Hexagonal SrMgAl4 from first principles

The starting structure is a calculated one from the Alexandria database (agm003755659).

Structure relaxed by r2SCAN in our DFT code. Relaxed separately: the hybrid HSE06 (our DFT code), PBEsol (our DFT code) and the machine-learned potential PET-MAD-S 1.6.

Computing times, on virtual CPUs of a shared AMD EPYC server
Method | k-points | One run
r2SCAN (our DFT code) | 9×9×5 | 22 s on 1 CPU
r2SCAN (VASP) | 9×9×5 | not given
PBEsol (our DFT code) | 9×9×5 | 11 s on 1 CPU
mBEEF (VASP) | 9×9×5 | not given
SCAN (VASP) | 9×9×5 | not given
HSE06 (our DFT code) | 7×7×4 | 27 s on 2 CPUs
HISS (our DFT code) | 7×7×4 | 29 s on 2 CPUs
PET-MAD-S 1.6 | n/a | under 1 s on 1 CPU
One run is the wall time to compute the 6-atom cell from scratch, at fixed geometry with those k-points, plus any analysis of its bands, orbitals and charges, which differs between methods.

HSE06 tends to make a metal's bands too wide and its moments too large, so a GGA is often nearer to measurement. The density of states is a broadened average over interpolated bands, and can be 20% or more from the value at the Fermi level itself.

Formation energy (eV/atom): r2SCAN gives −0.156, HSE06 gives −0.151, PBEsol gives −0.136, PET-MAD-S 1.6 gives −0.161
Volume per atom (Å³): r2SCAN gives 22.45, HSE06 gives 22.39, PBEsol gives 21.92, PET-MAD-S 1.6 gives 22.35
Bulk modulus (GPa): PBEsol gives 47, PET-MAD-S 1.6 gives 46
Density of states at E_F (states/eV per atom): r2SCAN gives 0.48, HSE06 gives 0.40, PBEsol gives 0.52
Highest phonon at Γ (cm⁻¹): r2SCAN gives 329, PBEsol gives 319, PET-MAD-S 1.6 gives 316

It has no band gap in r2SCAN. It has none in HSE06 or HISS either.

At 0 K, r2SCAN finds no imaginary vibration at the zone centre.

The crystal is hexagonal (P6/mmm). Its primitive cell in POSCAR format:
SrMgAl4
1.0
2.3058 3.9938 0
2.3058 -3.9938 0
0 0 -7.3124
Mg Al Sr
1 4 1
Direct
0 0 0.5
0.3333 0.6667 0.3032
0.6667 0.3333 0.6968
0.6667 0.3333 0.3032
0.3333 0.6667 0.6968
0 0 0